Relaxed structures: In5GaAs3Sb3

One point defect at a time was put into In5GaAs3Sb3: In vacancy (site 4 of 5); In interstitial. The perfect cell has 36 atoms. Its lattice was held, and the atoms relaxed.

A neutral In vacancy (site 4 of 5) in In5GaAs3Sb3 (P3m1), 36-atom cell, spin-polarized, relaxed in r2SCAN:
{"group": "P31m", "cell": {"a": 7.674, "c": 21.784}, "sites": [["As", "1a", 0, 0, 0.1978], ["As", "2b", "1/3", "2/3", 0.1808], ["As", "3c", 0, 0.333, 0.4795], ["As", "3c", 0, 0.6823, 0.3336], ["Ga", "3c", 0, 0.6697, 0.4456], ["In", "1a", 0, 0, 0.7832], ["In", "2b", "1/3", "2/3", 0.304], ["In", "2b", "1/3", "2/3", 0.7831], ["In", "3c", 0, 0.3206, 0.1493], ["In", "3c", 0, 0.3336, 0.6004], ["In", "3c", 0, 0.6667, 0.9649], ["Sb", "1a", 0, 0, 0.6534], ["Sb", "2b", "1/3", "2/3", 0.6534], ["Sb", "3c", 0, 0.3323, 0.016], ["Sb", "3c", 0, 0.6664, 0.8343]]}

A neutral In vacancy (site 4 of 5) in In5GaAs3Sb3 (P3m1), 36-atom cell, spin-polarized, relaxed in PBEsol:
{"group": "P31m", "cell": {"a": 7.641, "c": 21.665}, "sites": [["As", "1a", 0, 0, 0.207], ["As", "2b", "1/3", "2/3", 0.1803], ["As", "3c", 0, 0.3336, 0.4779], ["As", "3c", 0, 0.6887, 0.331], ["Ga", "3c", 0, 0.6698, 0.4441], ["In", "1a", 0, 0, 0.7832], ["In", "2b", "1/3", "2/3", 0.3036], ["In", "2b", "1/3", "2/3", 0.7829], ["In", "3c", 0, 0.3153, 0.1513], ["In", "3c", 0, 0.3339, 0.5993], ["In", "3c", 0, 0.6664, 0.9657], ["Sb", "1a", 0, 0, 0.6528], ["Sb", "2b", "1/3", "2/3", 0.653], ["Sb", "3c", 0, 0.3317, 0.0176], ["Sb", "3c", 0, 0.6662, 0.8348]]}

A neutral In interstitial in In5GaAs3Sb3 (P3m1), 36-atom cell, relaxed in r2SCAN:
{"group": "P31m", "cell": {"a": 7.674, "c": 21.784}, "sites": [["As", "1a", 0, 0, 0.3429], ["As", "2b", "1/3", "2/3", 0.3414], ["As", "3c", 0, 0.3158, 0.1847], ["As", "3c", 0, 0.667, 0.4834], ["Ga", "1a", 0, 0, 0.4555], ["Ga", "2b", "1/3", "2/3", 0.4547], ["In", "1a", 0, 0, 0.0912], ["In", "1a", 0, 0, 0.9498], ["In", "2b", "1/3", "2/3", 0.9595], ["In", "3c", 0, 0.3321, 0.3072], ["In", "3c", 0, 0.3396, 0.7798], ["In", "3c", 0, 0.638, 0.1469], ["In", "3c", 0, 0.6666, 0.6037], ["Sb", "1a", 0, 0, 0.8226], ["Sb", "2b", "1/3", "2/3", 0.8309], ["Sb", "3c", 0, 0.3339, 0.652], ["Sb", "3c", 0, 0.6648, 0.0111]]}

A neutral In interstitial in In5GaAs3Sb3 (P3m1), 36-atom cell, relaxed in PBEsol:
{"group": "P31m", "cell": {"a": 7.641, "c": 21.665}, "sites": [["As", "1a", 0, 0, 0.3431], ["As", "2b", "1/3", "2/3", 0.341], ["As", "3c", 0, 0.3106, 0.1842], ["As", "3c", 0, 0.6669, 0.483], ["Ga", "1a", 0, 0, 0.4561], ["Ga", "2b", "1/3", "2/3", 0.455], ["In", "1a", 0, 0, 0.0923], ["In", "1a", 0, 0, 0.9496], ["In", "2b", "1/3", "2/3", 0.9601], ["In", "3c", 0, 0.3317, 0.3069], ["In", "3c", 0, 0.3402, 0.7799], ["In", "3c", 0, 0.6335, 0.1465], ["In", "3c", 0, 0.6666, 0.6036], ["Sb", "1a", 0, 0, 0.8221], ["Sb", "2b", "1/3", "2/3", 0.8314], ["Sb", "3c", 0, 0.334, 0.652], ["Sb", "3c", 0, 0.6663, 0.0115]]}
